Tetragonal LaAuZn2Ga from first principles

This crystal was derived from LaAuZn2In (I-4m2) by replacing In by Ga.

How was it computed?
We optimised the atoms and lattice with plane-wave PBEsol in our DFT code, keeping the symmetry. For comparison we relaxed it with the hybrid HSE06 (our DFT code), the machine-learned potential SevenNet-l3i5 and rMS-RPBEl (VASP).

Computing times, on virtual CPUs of a shared AMD EPYC server
Method | k-points | One run
PBEsol (our DFT code) | 8×8×8 | 50 s on 1 CPU
rMS-RPBEl (VASP) | 8×8×8 | not given
r2SCAN (our DFT code) | 8×8×8 | 37 s on 1 CPU
HSE06 (our DFT code) | 7×7×7 | 94 s on 4 CPUs
SevenNet-l3i5 | n/a | under 1 s on 1 CPU
One run is the wall time to compute the 5-atom cell from scratch, at fixed geometry with those k-points, plus any analysis of its bands, orbitals and charges, which differs between methods.

PBEsol: This metal's shear constants change too much with the k-mesh or smearing to give. HSE06 tends to make a metal's bands too wide and its moments too large, so a GGA is often nearer to measurement. rMS-RPBEl is a regularised meta-GGA “made simple”, meant for molecules on metals. The density of states is a broadened average over interpolated bands, and can be 20% or more from the value at the Fermi level itself.

What does the calculation predict?
Property | PBEsol | HSE06 | SevenNet-l3i5 | rMS-RPBEl
Formation energy (eV/atom) | −0.495 | −0.525 | −0.543 | n/a
Volume per atom (Å³) | 19.54 | 20.50 | 20.62 | 20.12
Bulk modulus (GPa) | 89 | 79 | 80 | n/a
Density of states at E_F (states/eV per atom) | 0.72 | 0.59 | n/a | 0.67
Highest phonon at Γ (cm⁻¹) | 223 | 204 | 193 | n/a

It has no band gap in PBEsol. It has none in HSE06 either.

What is known of its stability?
At 0 K, PBEsol finds no imaginary vibration at the zone centre, though SevenNet-l3i5 finds a vibration that is very soft or unstable.

Where are the atoms?
The crystal is tetragonal (I-4m2). Its primitive cell in extended XYZ format, in Å:
5
Lattice="4.3166 0 0 0 -4.3166 0 2.1583 2.1583 -5.2436" pbc="T T T"
Zn 2.158 -2.158 -1.212
Zn 4.317 0 -4.032
Ga 2.158 0 -2.622
La 0 0 0
Au 4.317 -2.158 -2.622